Relaxed structures: CoNi3Si8

In CoNi3Si8, one Si atom in 16 was replaced by As, Sn or Sb. All runs used one cell of 24 atoms, in which the atoms and the lattice relaxed.

As substituting for Si in CoNi3Si8 (Fmmm), 1 in 16, relaxed in r2SCAN (VASP):
24
Lattice="-2.6831 2.684 -5.4053 2.684 -2.6831 -5.4053 -5.3789 -5.3789 0.0009" pbc="T T T"
As -4.029 -4.029 -9.477
Si -1.349 -1.349 -9.47
Ni -0.004 -2.686 -8.095
Ni -2.686 -0.004 -8.095
Si 1.332 -1.333 -6.751
Si -1.333 1.332 -6.751
Si -4.041 -4.041 -6.688
Si -1.34 -4.033 -6.748
Si -4.033 -1.34 -6.748
Si -1.337 -1.337 -6.748
Ni -2.68 -2.68 -5.406
Co -0.009 -0.009 -5.407
Si -4.042 -4.042 -4.067
Si -1.332 -3.987 -4.065
Si -3.987 -1.332 -4.065
Si -1.338 -1.338 -4.059
Si 1.282 -1.342 -4.063
Si -1.342 1.282 -4.063
Ni -2.71 -5.357 -2.682
Ni -5.357 -2.71 -2.682
Si -4.023 -4.023 -1.379
Si -1.353 -1.353 -1.346
Co -2.664 -2.664 -0.025
Ni -0.027 -0.027 -0.03

As substituting for Si in CoNi3Si8 (Fmmm), 1 in 16, relaxed in PBEsol (VASP):
24
Lattice="-2.6874 2.6874 -5.4027 2.6874 -2.6874 -5.4027 -5.389 -5.389 0" pbc="T T T"
As -4.037 -4.037 -9.472
Si -1.352 -1.352 -9.466
Ni -0.005 -2.692 -8.093
Ni -2.692 -0.005 -8.093
Si -4.05 -4.05 -6.689
Si -1.342 -4.042 -6.746
Si -4.042 -1.342 -6.746
Si -1.34 -1.34 -6.745
Si 1.333 -1.337 -6.748
Si -1.337 1.333 -6.748
Ni -2.686 -2.686 -5.405
Co -0.01 -0.01 -5.406
Si -4.051 -4.051 -4.067
Si -1.335 -3.998 -4.063
Si -3.998 -1.335 -4.063
Si -1.342 -1.342 -4.058
Si 1.287 -1.343 -4.061
Si -1.343 1.287 -4.061
Ni -2.719 -5.364 -2.679
Ni -5.364 -2.719 -2.679
Si -4.03 -4.03 -1.372
Si -1.355 -1.355 -1.346
Co -2.665 -2.665 -0.027
Ni -0.028 -0.028 -0.03

Sn substituting for Si in CoNi3Si8 (Fmmm), 1 in 16, relaxed in r2SCAN (VASP):
24
Lattice="-2.7041 2.7032 -5.4106 2.7032 -2.7041 -5.4106 -5.4107 -5.4107 -0.0009" pbc="T T T"
Sn -4.063 -4.063 -9.46
Si -1.36 -1.36 -9.484
Si -1.328 -4.055 -6.756
Si 1.335 -1.36 -6.755
Si -4.055 -1.328 -6.756
Si -1.346 -1.346 -6.77
Si -1.36 1.335 -6.755
Si -4.066 -4.066 -6.682
Ni -2.698 -2.698 -5.417
Co -0.011 -0.011 -5.414
Si -4.067 -4.067 -4.069
Si -1.337 -4.005 -4.073
Si 1.284 -1.352 -4.07
Si -4.005 -1.337 -4.073
Si -1.348 -1.348 -4.069
Si -1.352 1.284 -4.07
Ni 0.004 -2.708 -2.713
Ni -2.708 0.004 -2.713
Ni -2.763 -5.351 -2.641
Ni -5.351 -2.763 -2.641
Si -4.045 -4.045 -1.351
Si -1.361 -1.361 -1.385
Ni -0.065 -0.065 -0.055
Co -2.642 -2.642 -0.049

Sn substituting for Si in CoNi3Si8 (Fmmm), 1 in 16, relaxed in PBEsol (VASP):
24
Lattice="-2.7106 2.7073 -5.4102 2.7073 -2.7106 -5.4102 -5.4144 -5.4144 -0.0032" pbc="T T T"
Sn -4.069 -4.069 -9.46
Si -1.364 -1.364 -9.482
Ni -0.005 -2.704 -8.123
Ni -2.704 -0.005 -8.123
Si -1.331 -4.062 -6.754
Si 1.336 -1.362 -6.753
Si -4.062 -1.331 -6.754
Si -1.348 -1.348 -6.771
Si -1.362 1.336 -6.753
Si -4.07 -4.07 -6.685
Ni -2.701 -2.701 -5.417
Co -0.012 -0.012 -5.414
Si -4.071 -4.071 -4.068
Si -1.336 -4.011 -4.076
Si -1.35 -1.35 -4.068
Si 1.287 -1.354 -4.072
Si -4.011 -1.336 -4.076
Si -1.354 1.287 -4.072
Ni -2.762 -5.359 -2.642
Ni -5.359 -2.762 -2.642
Si -4.047 -4.047 -1.353
Si -1.362 -1.362 -1.389
Co -2.645 -2.645 -0.051
Ni -0.064 -0.064 -0.057

Sb substituting for Si in CoNi3Si8 (Fmmm), 1 in 16, relaxed in r2SCAN (VASP):
24
Lattice="-2.7112 2.7086 -5.4392 2.7086 -2.7112 -5.4392 -5.4162 -5.4162 -0.0026" pbc="T T T"
Sb -4.069 -4.069 -9.519
Si -1.364 -1.364 -9.53
Ni -0.004 -2.706 -8.156
Ni -2.706 -0.004 -8.156
Si -1.334 -4.059 -6.79
Si 1.335 -1.36 -6.79
Si -4.059 -1.334 -6.79
Si -1.346 -1.346 -6.803
Si -1.36 1.335 -6.79
Si -4.069 -4.069 -6.697
Ni -2.697 -2.697 -5.446
Co -0.011 -0.011 -5.443
Si -4.071 -4.071 -4.09
Si -1.334 -3.984 -4.098
Si 1.26 -1.358 -4.093
Si -3.984 -1.334 -4.098
Si -1.35 -1.35 -4.086
Si -1.358 1.26 -4.093
Ni -2.753 -5.37 -2.667
Ni -5.37 -2.753 -2.667
Si -4.05 -4.05 -1.399
Si -1.364 -1.364 -1.386
Ni -0.059 -0.059 -0.055
Co -2.657 -2.657 -0.046

Sb substituting for Si in CoNi3Si8 (Fmmm), 1 in 16, relaxed in PBEsol (VASP):
24
Lattice="-2.7134 2.7109 -5.4418 2.7109 -2.7134 -5.4418 -5.4264 -5.4264 -0.0025" pbc="T T T"
Sb -4.076 -4.076 -9.524
Si -1.367 -1.367 -9.536
Ni -0.006 -2.71 -8.16
Ni -2.71 -0.006 -8.16
Si -1.338 -4.066 -6.794
Si 1.336 -1.36 -6.794
Si -4.066 -1.338 -6.794
Si -1.349 -1.349 -6.804
Si -1.36 1.336 -6.794
Si -4.077 -4.077 -6.7
Ni -2.702 -2.702 -5.449
Co -0.012 -0.012 -5.446
Si -4.079 -4.079 -4.093
Si -1.338 -3.991 -4.099
Si -1.352 -1.352 -4.09
Si 1.261 -1.358 -4.094
Si -3.991 -1.338 -4.099
Si -1.358 1.261 -4.094
Ni -2.76 -5.378 -2.668
Ni -5.378 -2.76 -2.668
Si -4.057 -4.057 -1.396
Si -1.367 -1.367 -1.386
Ni -0.06 -0.06 -0.055
Co -2.661 -2.661 -0.045
